Crystal record: CsRbTlBi (Imm2)

The starting structure is a calculated one from the Alexandria database (agm005189940).

We optimised the atoms and lattice with plane-wave r2SCAN in our DFT code, keeping the symmetry. We then ran the hybrid HSE06 (our DFT code) on the result. For comparison we relaxed it with PBEsol (our DFT code) and the machine-learned potential PET-OMat-S.

Computing times, on virtual CPUs of a shared AMD EPYC server
Method | k-points | One run
r2SCAN (our DFT code) | 8×8×8 | 96 s on 1 CPU
r2SCAN (VASP) | 8×8×8 | not given
PBEsol (our DFT code) | 8×8×8 | 48 s on 1 CPU
r2SCAN+SOC (our DFT code) | 8×8×8 | 4.4 min on 2 CPUs
HSE06 (our DFT code) | 3×3×3 | 38 s on 1 CPU
HISS (our DFT code) | 3×3×3 | 44 s on 1 CPU
PET-OMat-S | n/a | under 1 s on 1 CPU
One run is the wall time to compute the 4-atom cell from scratch, at fixed geometry with those k-points, plus any analysis of its bands, orbitals and charges, which differs between methods. Semilocal runs correct the energies, forces and stresses of HSE06 (our DFT code) and HISS (our DFT code) for a coarse k-mesh, and a single run's time leaves them out.

Spin-orbit coupling is left out of the properties listed below, though the crystal holds Bi and Tl. The HSE06 k-mesh is coarse, which can put its gap about 0.1 eV off.

The crystal is orthorhombic, Imm2 (No. 44), with a = 4.804 Å, b = 6.359 Å, c = 11.889 Å. Its sites are Rb 2b (1/2, 0, 0.3104); Cs 2a (0, 0, 0.9982); Tl 2b (0, 1/2, 0.2341); Bi 2a (0, 0, 0.5719).

Property | r2SCAN | HSE06 | PBEsol | PET-OMat-S
Band gap (eV) | 0.07 | 0.19 | 0.00 | n/a
Formation energy (eV/atom) | −0.411 | n/a | −0.296 | −0.274
Volume per atom (Å³) | 45.40 | n/a | 42.96 | 47.23
Bulk modulus (GPa) | n/a | n/a | 12 | 10
Shear modulus (GPa) | n/a | n/a | 6 | 5
Debye temperature from elasticity (K) | n/a | n/a | 97 | 87
Highest TO phonon at Γ (cm⁻¹) | n/a | n/a | 93 | 90

At 0 K, PBEsol finds no imaginary vibration at the zone centre.